Relaxed structures: Nb2CN

Films of Nb2CN with (11-20) faces were cut to different thicknesses. Each has the bulk's composition, and bare surfaces. The in-plane lattice was held at the bulk's, and all atoms relaxed.

Nb2CN (P3m1), relaxed in PBEsol (GPAW):
{"group": "P3m1", "cell": {"a": 3.252, "c": 5.793}, "sites": [["C", "1b", "1/3", "2/3", 0.3671], ["N", "1c", "2/3", "1/3", 0.8653], ["Nb", "1b", "1/3", "2/3", 0.019], ["Nb", "1c", "2/3", "1/3", 0.5186]]}

The (11-20) surface of Nb2CN (P3m1), 4.9 Å film, relaxed in PBEsol (GPAW):
12
Lattice="5.7927 0 0 0 5.6326 0 0 0 16.252" pbc="T T F"
C 3.631 0.89 6.4
N 0.723 4.74 6.463
Nb 5.596 0.817 6.828
Nb 2.671 4.805 6.8
Nb 2.929 1.789 8.126
N 0.926 2.044 8.126
C 3.835 3.621 8.126
Nb 0.027 3.836 8.126
Nb 5.596 0.817 9.424
Nb 2.671 4.805 9.452
N 0.723 4.74 9.789
C 3.631 0.89 9.853

The (11-20) surface of Nb2CN (P3m1), 6.5 Å film, relaxed in PBEsol (GPAW):
16
Lattice="5.7927 0 0 0 5.6326 0 0 0 17.878" pbc="T T F"
C 3.586 0.87 6.468
N 0.741 4.763 6.511
Nb 2.696 4.763 6.69
Nb 5.594 0.797 6.772
N 0.853 2.022 7.941
C 3.771 3.648 8.017
Nb 2.843 1.825 8.17
Nb 5.751 3.842 8.236
Nb 5.751 1.025 9.642
Nb 2.843 4.641 9.708
C 3.771 0.832 9.861
N 0.853 4.838 9.937
Nb 5.594 3.614 11.106
Nb 2.696 1.947 11.188
N 0.741 1.947 11.367
C 3.586 3.687 11.41

The (11-20) surface of Nb2CN (P3m1), 8.1 Å film, relaxed in PBEsol (GPAW):
20
Lattice="5.7927 0 0 0 5.6326 0 0 0 19.504" pbc="T T F"
C 3.612 0.893 6.436
N 0.745 4.726 6.449
Nb 2.711 4.773 6.657
Nb 5.621 0.783 6.77
Nb 2.814 1.829 8.093
N 0.798 1.967 8.066
C 3.729 3.69 8.069
Nb 5.746 3.857 8.137
C 3.684 0.93 9.752
Nb 5.695 0.956 9.752
N 0.811 4.719 9.752
Nb 2.848 4.685 9.752
Nb 2.814 1.829 11.411
N 0.798 1.967 11.438
C 3.729 3.69 11.435
Nb 5.746 3.857 11.367
Nb 5.621 0.783 12.734
Nb 2.711 4.773 12.847
C 3.612 0.893 13.068
N 0.745 4.726 13.055

The (11-20) surface of Nb2CN (P3m1), 9.8 Å film, relaxed in PBEsol (GPAW):
24
Lattice="5.7927 0 0 0 5.6326 0 0 0 21.13" pbc="T T F"
C 3.603 0.875 6.462
N 0.762 4.749 6.471
Nb 2.722 4.743 6.709
Nb 5.611 0.798 6.814
Nb 2.849 1.839 8.109
N 0.83 1.99 8.097
C 3.812 3.656 8.086
Nb 0.041 3.875 8.179
Nb 5.608 0.938 9.658
Nb 2.761 4.673 9.677
C 3.604 0.884 9.82
N 0.757 4.774 9.899
N 0.757 1.958 11.231
C 3.604 3.701 11.31
Nb 2.761 1.856 11.453
Nb 5.608 3.755 11.472
C 3.812 0.84 13.044
Nb 0.041 1.059 12.951
Nb 2.849 4.655 13.021
N 0.83 4.806 13.033
Nb 5.611 3.614 14.316
Nb 2.722 1.927 14.421
N 0.762 1.932 14.659
C 3.603 3.691 14.668
